Relaxed structures: Ti5C2N3

Biaxial strain was applied to Ti5C2N3 in the (110) plane. Positive strain is tensile. Indices refer to the conventional cell of the ordered crystal (I4/mmm). On the cubic axes of the simpler crystal in which C and N aren't told apart, (110) is of the type {100}. The atoms and the rest of the lattice relaxed, so that the only stress is the imposed one.

Ti5C2N3 (I4/mmm), -1% biaxial strain in the (110) plane, relaxed in PBEsol (Quantum ESPRESSO):
{"group": "Fmmm", "cell": {"a": 4.195, "b": 4.255, "c": 20.984}, "sites": [["C", "8i", 0, 0, 0.1003], ["N", "4b", 0, 0, 0.5], ["N", "8i", 0, 0, 0.2996], ["Ti", "4a", 0, 0, 0], ["Ti", "8i", 0, 0, 0.1998], ["Ti", "8i", 0, 0, 0.4001]]}

Ti5C2N3 (I4/mmm), -0.5% biaxial strain in the (110) plane, relaxed in PBEsol (Quantum ESPRESSO):
{"group": "Fmmm", "cell": {"a": 4.217, "b": 4.247, "c": 21.09}, "sites": [["C", "8i", 0, 0, 0.1003], ["N", "4b", 0, 0, 0.5], ["N", "8i", 0, 0, 0.2996], ["Ti", "4a", 0, 0, 0], ["Ti", "8i", 0, 0, 0.1998], ["Ti", "8i", 0, 0, 0.4001]]}

Ti5C2N3 (I4/mmm), +0.5% biaxial strain in the (110) plane, relaxed in PBEsol (Quantum ESPRESSO):
{"group": "Fmmm", "cell": {"a": 4.229, "b": 4.259, "c": 21.302}, "sites": [["C", "8i", 0, 0, 0.1003], ["N", "4b", 0, 0, 0.5], ["N", "8i", 0, 0, 0.2996], ["Ti", "4a", 0, 0, 0], ["Ti", "8i", 0, 0, 0.1997], ["Ti", "8i", 0, 0, 0.4001]]}

Ti5C2N3 (I4/mmm), +1% biaxial strain in the (110) plane, relaxed in PBEsol (Quantum ESPRESSO):
{"group": "Fmmm", "cell": {"a": 4.22, "b": 4.28, "c": 21.408}, "sites": [["C", "8i", 0, 0, 0.1003], ["N", "4b", 0, 0, 0.5], ["N", "8i", 0, 0, 0.2996], ["Ti", "4a", 0, 0, 0], ["Ti", "8i", 0, 0, 0.1997], ["Ti", "8i", 0, 0, 0.4001]]}

Ti5C2N3 (I4/mmm), +1% biaxial strain in the (110) plane, other dimensions held, relaxed in PBEsol (Quantum ESPRESSO):
{"group": "Fmmm", "cell": {"a": 4.238, "b": 4.28, "c": 21.408}, "sites": [["C", "8i", 0, 0, 0.3997], ["N", "4a", 0, 0, 0], ["N", "8i", 0, 0, 0.2004], ["Ti", "4b", 0, 0, 0.5], ["Ti", "8i", 0, 0, 0.0999], ["Ti", "8i", 0, 0, 0.3003]]}
